Relaxed structures: Mg4CuZn

The outermost plane of Mg on both faces of a (100) film of Mg4CuZn was replaced by Ca, Cd or In. The film has 24 atoms in its cell. They relaxed, at the in-plane lattice that an earlier step gave it.

A (100) film of Mg4CuZn, about 13 Å thick, relaxed in PBEsol:
24
Lattice="6.5585 0 0 0 5.1269 0 0 0 24.9611" pbc="T T F"
Mg 5.433 1.405 6.604
Mg 1.126 3.722 6.604
Zn 3.279 0 7.44
Cu 3.279 2.563 7.643
Mg 1.079 1.257 8.606
Mg 5.479 3.87 8.606
Mg 4.331 1.277 9.777
Mg 2.228 3.85 9.777
Cu 0 0 10.8
Zn 0 2.563 10.803
Mg 2.21 1.281 11.927
Mg 4.348 3.846 11.927
Mg 5.49 1.282 13.034
Mg 1.069 3.845 13.034
Zn 3.279 0 14.158
Cu 3.279 2.563 14.161
Mg 1.051 1.286 15.184
Mg 5.507 3.841 15.184
Mg 4.359 1.306 16.355
Mg 2.2 3.821 16.355
Cu 0 0 17.318
Zn 0 2.563 17.521
Mg 2.154 1.159 18.357
Mg 4.405 3.968 18.357

A (100) film of Mg4CuZn, about 13 Å thick, with Ca for the outermost Mg, relaxed in PBEsol:
24
Lattice="6.5585 0 0 0 5.1269 0 0 0 24.7529" pbc="T T F"
Ca 5.086 1.385 5.809
Ca 1.472 3.742 5.809
Zn 3.279 0 7.561
Cu 3.279 2.563 7.651
Mg 0.938 1.279 8.371
Mg 5.621 3.848 8.371
Mg 4.402 1.268 9.694
Mg 2.156 3.859 9.694
Cu 0 0 10.723
Zn 0 2.563 10.714
Mg 2.215 1.28 11.803
Mg 4.344 3.847 11.803
Mg 5.494 1.283 12.95
Mg 1.065 3.843 12.95
Zn 3.279 0 14.039
Cu 3.279 2.563 14.029
Mg 1.123 1.295 15.059
Mg 5.435 3.832 15.059
Mg 4.217 1.285 16.382
Mg 2.341 3.842 16.382
Cu 0 0 17.102
Zn 0 2.563 17.192
Ca 1.807 1.179 18.944
Ca 4.751 3.948 18.944

A (100) film of Mg4CuZn, about 13 Å thick, with Cd for the outermost Mg, relaxed in PBEsol:
24
Lattice="6.5585 0 0 0 5.1269 0 0 0 24.7529" pbc="T T F"
Cd 5.524 1.402 6.665
Cd 1.034 3.725 6.665
Zn 3.279 0 7.253
Cu 3.279 2.563 7.511
Mg 1.124 1.249 8.512
Mg 5.435 3.878 8.512
Mg 4.3 1.283 9.689
Mg 2.258 3.844 9.689
Cu 0 0 10.674
Zn 0 2.563 10.684
Mg 2.206 1.281 11.832
Mg 4.353 3.846 11.832
Mg 5.485 1.283 12.921
Mg 1.074 3.844 12.921
Zn 3.279 0 14.069
Cu 3.279 2.563 14.079
Mg 1.021 1.281 15.064
Mg 5.538 3.846 15.064
Mg 4.403 1.315 16.241
Mg 2.155 3.812 16.241
Cu 0 0 17.242
Zn 0 2.563 17.5
Cd 2.245 1.161 18.087
Cd 4.314 3.966 18.087

A (100) film of Mg4CuZn, about 13 Å thick, with In for the outermost Mg, relaxed in PBEsol:
24
Lattice="6.5585 0 0 0 5.1269 0 0 0 24.7529" pbc="T T F"
In 5.497 1.409 6.469
In 1.062 3.718 6.469
Zn 3.279 0 7.308
Cu 3.279 2.563 7.511
Mg 1.101 1.257 8.54
Mg 5.458 3.87 8.54
Mg 4.325 1.286 9.68
Mg 2.234 3.841 9.68
Cu 0 0 10.735
Zn 0 2.563 10.748
Mg 2.201 1.285 11.807
Mg 4.358 3.842 11.807
Mg 5.48 1.279 12.946
Mg 1.079 3.848 12.946
Zn 3.279 0 14.005
Cu 3.279 2.563 14.018
Mg 1.045 1.278 15.073
Mg 5.513 3.849 15.073
Mg 4.38 1.307 16.213
Mg 2.178 3.82 16.213
Cu 0 0 17.242
Zn 0 2.563 17.445
In 2.217 1.154 18.284
In 4.341 3.973 18.284
